Crystal record: Cs2SICl3Br2 (Fmm2)

Cs2SICl3Br2 was derived from Cs2SCl4Br2 (I4/mmm) by replacing 25% of the Cl by I in an ordered pattern.

r2SCAN: meta-GGA DFT (our DFT code), gave the structure
HSE06: hybrid DFT (Quantum ESPRESSO), at the r2SCAN geometry
PBEsol: plane-wave DFT (our DFT code), relaxed for itself

Computing times, on virtual CPUs of a shared Intel Xeon server
Method | k-points | One run
r2SCAN (our DFT code) | 5×5×5 | 5 min on 1 CPU
PBEsol (our DFT code) | 5×5×5 | 3.9 min on 1 CPU
HLE17 (VASP) | 5×5×5 | not given
HSE06 (Quantum ESPRESSO) | 3×3×3 | not given
HISS+SOC (our DFT code) | 3×3×3 | 7 min on 4 CPUs
One run is the wall time to compute the 9-atom cell from scratch, at fixed geometry with those k-points, plus any analysis of its bands, orbitals and charges, which differs between methods.

The HSE06 k-mesh misses a band edge, which was reached by a step of 0.15 eV along the r2SCAN bands. Spin-orbit coupling is left out of the properties listed below, though the crystal holds I. The formation energy's elemental references include the Br2 molecule, the I2 molecule and the S8 molecule.

Property | Method and value
Band gap (eV) | r2SCAN gives 1.56, HSE06 gives 2.25, PBEsol gives 1.26
Formation energy (eV/atom) | r2SCAN gives −1.114, PBEsol gives −1.052
Volume per atom (Å³) | r2SCAN gives 34.45, PBEsol gives 32.55
Mean static permittivity | r2SCAN gives 9.3, PBEsol gives 10.7
Bulk modulus (GPa) | PBEsol gives 11

In r2SCAN the gap is indirect; the valence edge is mainly I p and Br p.

At 0 K, r2SCAN finds no imaginary vibration at the zone centre. Its r2SCAN energy of mixing from Cs2SCl4Br2 and Cs2SI4Br2 in the I4/mmm structure is +14 meV/atom.

The crystal is orthorhombic (Fmm2). Its primitive cell in fractional coordinates:
a, b, c = 7.713, 7.713, 7.517 Å; α, β, γ = 120.41°, 120.41°, 90.76°
S 0.998 0.998 0.9961
I 0.2563 0.2563 0.5127
Cl 0.7684 0.7684 0.5368
Cl 0.2096 0.7825 0.9922
Cl 0.7825 0.2096 0.9922
Br 0.2285 0.2285 0.9925
Br 0.7639 0.7639 0.9925
Cs 0.7463 0.2463 0.4926
Cs 0.2463 0.7463 0.4926